Computed properties of AuCdAs (P3m1)

AuCdAs was built from AuSnAs (P3m1) by replacing Sn by Cd.

r2SCAN: meta-GGA DFT (our DFT code), gave the structure
HSE06: hybrid DFT (our DFT code), relaxed for itself
PBEsol: plane-wave DFT (our DFT code), relaxed for itself
LDA+SOC: plane-wave DFT (VASP), at the r2SCAN geometry

Computing times, on virtual CPUs of a shared AMD EPYC server
Method | k-points | One run
r2SCAN (our DFT code) | 12×12×8 | 74 s on 1 CPU
PBEsol (our DFT code) | 12×12×8 | 40 s on 1 CPU
LDA+SOC (VASP) | 12×12×8 | not given
r2SCAN+rVV10 (VASP) | 12×12×8 | not given
HSE06 (our DFT code) | 10×10×7 | 91 s on 4 CPUs
RPA@r2SCAN (VASP) | n/a | not given
One run is the wall time to compute the 3-atom cell from scratch, at fixed geometry with those k-points, plus any analysis of its bands, orbitals and charges, which differs between methods. The RPA's time for a cell covers about twenty starts of its program, on the primitive cell and several k-meshes, which count as one run.

A machine-learned potential finds that this structure, once disturbed, distorts and gains at least 95 meV per atom. The Fermi velocity is from interpolated bands, which at times puts it 10 to 20% too low. HSE06 tends to make a metal's bands too wide and its moments too large, so a GGA is often nearer to measurement. The density of states is a broadened average over interpolated bands, and can be 20% or more from the value at the Fermi level itself.

The crystal is trigonal (P3m1). Its primitive cell in POSCAR format:
AuCdAs
1.0
4.1537 0 0
-2.0768 3.5972 0
0 0 4.297
As Cd Au
1 1 1
Direct
0.6667 0.3333 0.7504
0.3333 0.6667 0.3369
0 0 0.9701

At 0 K, r2SCAN finds no imaginary vibration at the zone centre, though PBEsol finds almost no stiffness against one strain. In r2SCAN it is unstable against its elements. The RPA's numerical error is about 5 meV per atom in a crystal with a clear gap and 15 in one without, or at times three times that, so it doesn't resolve smaller differences. In RPA@r2SCAN (VASP), at the r2SCAN geometry, this crystal's formation energy from the elements is 0.119 eV/atom.

Property | r2SCAN | HSE06 | PBEsol | LDA+SOC
Formation energy (eV/atom) | 0.048 | 0.089 | 0.090 | n/a
Volume per atom (Å³) | 21.40 | 21.50 | 20.76 | n/a
Density of states at E_F (states/eV per atom) | 0.35 | 0.31 | 0.41 | 0.42
Highest phonon at Γ (cm⁻¹) | 139 | 151 | 144 | n/a
Mean Fermi velocity (10⁵ m/s) | 8.7 | 8.5 | 8.3 | 7.9

It has no band gap in r2SCAN. It has none in HSE06 either. TM in the program VASP has no result, as it relaxes the crystal to another structure. The machine-learned potential PET-OMAD-S has no result, as it relaxes the crystal to another structure.